Relaxed structures: Ti3SiO8

Shear strain was applied to Ti3SiO8 between [010] and [100]. The strain is the decrease of the right angle between them, in hundredths of a radian. Indices refer to the conventional cell of the ordered crystal (Cmmm). Only the atoms relaxed in the strained cells.

Ti3SiO8 (Cmmm), +1.2% shear strain between [010] and [100], relaxed in PBEsol (VASP):
{"group": "P2/m", "cell": {"a": 4.463, "b": 5.778, "c": 4.517, "beta": 90.19}, "sites": [["O", "2m", 0.302, 0, 0.6927], ["O", "2n", 0.2883, 0.5, 0.7069], ["O", "4o", 0.1909, 0.2696, 0.1858], ["Si", "1b", 0, 0.5, 0], ["Ti", "1a", 0, 0, 0], ["Ti", "2l", 0.5, 0.2554, 0.5]]}

Ti3SiO8 (Cmmm), +2.4% shear strain between [010] and [100], relaxed in PBEsol (VASP):
{"group": "P2/m", "cell": {"a": 4.436, "b": 5.778, "c": 4.544, "beta": 90.19}, "sites": [["O", "2m", 0.2996, 0, 0.6903], ["O", "2n", 0.2861, 0.5, 0.7047], ["O", "4o", 0.1933, 0.2697, 0.1834], ["Si", "1b", 0, 0.5, 0], ["Ti", "1a", 0, 0, 0], ["Ti", "2l", 0.5, 0.2554, 0.5]]}

Ti3SiO8 (Cmmm), +3.6% shear strain between [010] and [100], relaxed in PBEsol (VASP):
{"group": "P2/m", "cell": {"a": 4.41, "b": 5.778, "c": 4.571, "beta": 90.19}, "sites": [["O", "2m", 0.2971, 0, 0.688], ["O", "2n", 0.2839, 0.5, 0.7026], ["O", "4o", 0.1957, 0.2697, 0.1811], ["Si", "1b", 0, 0.5, 0], ["Ti", "1a", 0, 0, 0], ["Ti", "2l", 0.5, 0.2554, 0.5]]}
